Computed properties of Hg2GeSiAs4 (P1)

This crystal was derived from Hg2GeSiAs4 (I-4) by rearranging the Si and Hg atoms into a pattern of space group P1.

Method
We optimised the atoms and lattice with plane-wave PBEsol in Quantum ESPRESSO. For comparison we relaxed it with the machine-learned potential PET-OMAD-S.

Computing times, on virtual CPUs of a shared Intel Xeon server
Method | k-points | One run
PBEsol (Quantum ESPRESSO) | 5×5×4 | 4.4 min on 16 CPUs
r2SCAN (VASP) | 5×5×4 | not given
HLE17 (VASP) | 5×5×4 | not given
HSE06 (VASP) | 3×3×2 | not given
PET-OMAD-S | n/a | under 1 s on 1 CPU
One run is the wall time to compute the 16-atom cell from scratch, at fixed geometry with those k-points, plus any analysis of its bands, orbitals and charges, which differs between methods.

The density of states is a broadened average over interpolated bands, and can be 20% or more from the value at the Fermi level itself.

Structure
The crystal is triclinic, P1 (No. 1), with a = 7.146 Å, b = 7.161 Å, c = 8.279 Å, α = 90.1°, β = 90.1°, γ = 109.6°. Its sites are Si (0.489, 0.994, 0.762), (0.988, 0.997, 0.001); Hg (0.012, 0.511, 0.219), (0.510, 0.497, 0.526), (0.989, 0.502, 0.735), (0.505, 0.986, 0.244); Ge (0.498, 0.518, 0.004), (0.005, 0.988, 0.506); As (0.362, 0.132, 0.991), (0.886, 0.634, 0.478), (0.857, 0.115, 0.761), (0.385, 0.604, 0.255), (0.379, 0.108, 0.518), (0.863, 0.645, 0.985), (0.373, 0.643, 0.768), (0.899, 0.124, 0.249).

Properties
Property | PBEsol | PET-OMAD-S
Formation energy (eV/atom) | 0.095 | 0.080
Volume per atom (Å³) | 24.95 | 24.71
Bulk modulus (GPa) | n/a | 51
Density of states within 0.4 eV of E_F (states/eV per atom) | 0.24 | n/a

It has no band gap in PBEsol.

Stability
At 0 K, PET-OMAD-S finds no imaginary vibration at the zone centre. In PBEsol another ordering, of space group C2, lies 72 meV/atom lower.